Relaxed structures: InClBr2

One point defect at a time was put into InClBr2: Br-on-Cl antisite; Cl-on-Br antisite (site 1 of 2). The perfect cell has 32 atoms. Its lattice was held, and the atoms relaxed.

InClBr2 (C2), relaxed in r2SCAN+D3(BJ) (our DFT code):
{"group": "C2", "cell": {"a": 6.591, "b": 11.598, "c": 6.574, "beta": 108.05}, "sites": [["Br", "4c", 0.2298, 0.1656, 0.2504], ["Br", "4c", 0.2494, 0.8403, 0.2505], ["Cl", "4c", 0.2464, 0.4874, 0.2258], ["In", "2a", 0, 0.0002, 0], ["In", "2a", 0, 0.3338, 0]]}

InClBr2 (C2), relaxed in LDA (CP2K):
{"group": "C2", "cell": {"a": 6.492, "b": 11.458, "c": 6.375, "beta": 108.1}, "sites": [["Br", "4c", 0.2346, 0.1656, 0.257], ["Br", "4c", 0.2488, 0.8389, 0.2576], ["Cl", "4c", 0.2462, 0.4886, 0.2325], ["In", "2a", 0, 0.0004, 0], ["In", "2a", 0, 0.3338, 0]]}

A neutral Br-on-Cl antisite in InClBr2 (C2), 32-atom cell, relaxed in r2SCAN+D3(BJ) (our DFT code):
32
Lattice="5.3649 5.7991 -6.2221 5.3649 -5.7991 -6.2221 -7.817 -5.7991 -6.2918" pbc="T T T"
Br -0.278 -7.664 -14.067
Br -0.15 -3.893 -14.077
Br 3.009 -1.846 -14.042
Cl 2.986 -5.947 -13.898
In 0.847 -5.809 -12.5
In 0.824 -1.942 -12.503
In 7.438 -1.931 -12.459
Cl -1.289 -5.958 -11.097
Cl 8.586 -0.141 -11.051
Br -1.366 -1.883 -10.964
Br 1.954 -0.057 -10.965
Br -1.468 -9.688 -10.945
Br 1.978 -7.66 -10.927
Br 1.829 -3.891 -10.928
Br 5.276 -1.846 -10.906
Br -2.196 -3.868 -7.846
Br 4.363 -3.876 -7.798
Br 0.953 -1.849 -7.809
Br 1.059 1.922 -7.794
Br 4.227 3.944 -7.807
Cl -5.699 -5.962 -7.712
Cl 0.919 -5.952 -7.67
Cl 4.214 -0.141 -7.634
In -1.203 -5.783 -6.265
In -1.216 -1.925 -6.257
In 5.357 -5.802 -6.233
In 5.364 -1.932 -6.225
In 2.073 0.003 -6.233
Cl -0.068 -0.139 -4.838
Br -0.176 -3.86 -4.704
Br 3.199 -1.851 -4.665
Br 3.073 1.919 -4.667

A neutral Br-on-Cl antisite in InClBr2 (C2), 32-atom cell, relaxed in rVV10 (our DFT code):
32
Lattice="5.4191 5.8663 -6.1402 5.4191 -5.8663 -6.1402 -7.8983 -5.8663 -6.211" pbc="T T T"
Br -0.267 -7.777 -13.926
Br -0.181 -3.941 -13.948
Br 3.059 -1.896 -13.908
Cl 3.031 -5.995 -13.764
In 0.855 -5.87 -12.336
In 0.834 -1.962 -12.347
In 7.514 -1.951 -12.287
Cl -1.319 -6.004 -10.904
Cl 8.66 -0.119 -10.854
Br -1.396 -1.927 -10.781
Br 1.955 -0.026 -10.783
Br -1.458 -9.802 -10.75
Br 1.977 -7.776 -10.742
Br 1.876 -3.938 -10.733
Br 5.31 -1.889 -10.717
Br -2.243 -3.914 -7.805
Cl -5.746 -6.009 -7.669
Br 4.379 -3.923 -7.749
Br 0.978 -1.896 -7.746
Br 1.034 1.944 -7.735
Br 4.284 3.962 -7.745
Cl 0.947 -5.999 -7.618
Cl 4.27 -0.116 -7.579
In 5.413 -5.864 -6.153
In -1.214 -5.846 -6.191
In -1.231 -1.948 -6.173
In 5.418 -1.951 -6.144
In 2.091 0.009 -6.146
Cl -0.088 -0.12 -4.722
Br -0.151 -3.909 -4.59
Br 3.215 -1.899 -4.56
Br 3.131 1.937 -4.546

A neutral Br-on-Cl antisite in InClBr2 (C2), 32-atom cell, relaxed in LDA (CP2K):
32
Lattice="5.271 5.7289 -6.0212 5.271 -5.7289 -6.0212 -7.7127 -5.7289 -6.1167" pbc="T T T"
Br -0.286 -7.587 -13.682
Br -0.194 -3.847 -13.69
Br 2.955 -1.839 -13.652
Cl 2.928 -5.862 -13.507
In 0.808 -5.738 -12.118
In 0.785 -1.918 -12.124
In 7.302 -1.907 -12.06
Cl -1.308 -5.872 -10.721
Cl 8.419 -0.124 -10.654
Br -1.453 -9.57 -10.575
Br 1.795 -3.841 -10.552
Br -1.387 -1.876 -10.592
Br 1.881 -0.031 -10.596
Br 1.904 -7.586 -10.547
Br 5.153 -1.835 -10.518
Br -2.191 -3.819 -7.656
Br 4.264 -3.829 -7.591
Br 0.941 -1.845 -7.608
Br 1.003 1.899 -7.587
Br 4.166 3.879 -7.602
Cl -5.616 -5.878 -7.535
Cl 0.91 -5.868 -7.477
Cl 4.148 -0.124 -7.431
In -1.193 -5.711 -6.081
In -1.212 -1.902 -6.066
In 5.264 -5.731 -6.033
In 5.27 -1.908 -6.024
In 2.028 0.004 -6.036
Cl -0.094 -0.125 -4.646
Br -0.163 -3.814 -4.522
Br 3.123 -1.845 -4.472
Br 3.034 1.896 -4.475

A neutral Cl-on-Br antisite (site 1 of 2) in InClBr2 (C2), 32-atom cell, relaxed in r2SCAN+D3(BJ) (our DFT code):
32
Lattice="5.3649 5.7991 -6.2221 5.3649 -5.7991 -6.2221 -7.817 -5.7991 -6.2918" pbc="T T T"
Br -0.279 -7.662 -14.059
Br -0.178 -3.878 -14.033
Br 3.01 -1.868 -14.046
Cl 2.977 -5.939 -13.883
In 0.84 -5.805 -12.482
In 0.842 -1.92 -12.488
In 7.447 -1.928 -12.461
Cl -1.547 -9.669 -11.086
Cl -1.293 -6.002 -11.075
Cl 2.013 -0.142 -11.08
Cl 8.598 -0.13 -11.048
Br 1.971 -7.665 -10.923
Br 1.816 -3.879 -10.908
Br 5.276 -1.851 -10.909
Br -1.317 -1.778 -10.916
Br -2.211 -3.881 -7.834
Br 4.361 -3.878 -7.814
Br 0.947 -1.849 -7.807
Br 1.081 1.919 -7.805
Br 4.254 3.949 -7.785
Cl 0.918 -5.952 -7.662
Cl -5.672 -5.927 -7.681
Cl 4.215 -0.148 -7.633
In -1.22 -5.802 -6.264
In -1.224 -1.929 -6.254
In 5.366 -5.768 -6.226
In 5.361 -1.949 -6.228
In 2.077 0.002 -6.234
Cl -0.062 -0.151 -4.834
Br -0.223 -3.883 -4.692
Br 3.202 -1.866 -4.668
Br 3.077 1.92 -4.666

A neutral Cl-on-Br antisite (site 1 of 2) in InClBr2 (C2), 32-atom cell, relaxed in rVV10 (our DFT code):
32
Lattice="5.4191 5.8663 -6.1402 5.4191 -5.8663 -6.1402 -7.8983 -5.8663 -6.211" pbc="T T T"
Br -0.27 -7.779 -13.915
Br -0.211 -3.926 -13.905
Br 3.057 -1.919 -13.909
Cl 3.021 -5.985 -13.752
In -2.477 -11.695 -12.348
In 0.847 -5.867 -12.321
In 0.851 -1.941 -12.328
In 7.522 -1.949 -12.3
Cl -1.545 -9.78 -10.882
Cl -1.323 -6.048 -10.881
Cl 2.019 -0.123 -10.889
Cl 8.67 -0.111 -10.851
Br 1.973 -7.78 -10.74
Br 1.86 -3.927 -10.714
Br 5.313 -1.896 -10.724
Br -1.346 -1.822 -10.729
Br -2.26 -3.929 -7.791
Br 4.378 -3.925 -7.757
Br 1.061 1.94 -7.761
Br 0.974 -1.896 -7.748
Br 4.315 3.972 -7.725
Cl -5.717 -5.969 -7.625
Cl 0.944 -5.997 -7.612
Cl 4.272 -0.127 -7.581
In -1.232 -5.865 -6.187
In -1.238 -1.95 -6.174
In 2.096 0.009 -6.155
In 5.414 -1.967 -6.14
Cl -0.08 -0.129 -4.724
Br -0.2 -3.931 -4.579
Br 3.215 -1.909 -4.561
Br 3.135 1.94 -4.553

A neutral Cl-on-Br antisite (site 1 of 2) in InClBr2 (C2), 32-atom cell, relaxed in LDA (CP2K):
32
Lattice="5.271 5.7289 -6.0212 5.271 -5.7289 -6.0212 -7.7127 -5.7289 -6.1167" pbc="T T T"
Br -0.286 -7.587 -13.672
Br 2.954 -1.866 -13.657
Br -0.226 -3.831 -13.644
Cl 2.918 -5.853 -13.493
In 0.8 -5.735 -12.1
In 0.803 -1.897 -12.107
In 7.311 -1.905 -12.067
Cl -1.541 -9.547 -10.708
Cl -1.312 -5.919 -10.697
Cl 1.948 -0.129 -10.699
Cl 8.427 -0.114 -10.653
Br 1.9 -7.59 -10.544
Br 1.78 -3.832 -10.532
Br -1.336 -1.764 -10.54
Br 5.156 -1.843 -10.524
Br -2.21 -3.834 -7.644
Br 4.259 -3.829 -7.608
Br 0.936 -1.84 -7.611
Br 1.032 1.897 -7.605
Br 4.197 3.888 -7.58
Cl 0.905 -5.868 -7.471
Cl -5.586 -5.837 -7.497
Cl 4.152 -0.131 -7.43
In -1.213 -5.733 -6.081
In -1.219 -1.907 -6.067
In 5.273 -5.693 -6.023
In 5.265 -1.925 -6.027
In 2.032 0.004 -6.038
Cl -0.088 -0.135 -4.647
Br -0.211 -3.837 -4.513
Br 3.122 -1.858 -4.474
Br 3.039 1.898 -4.477
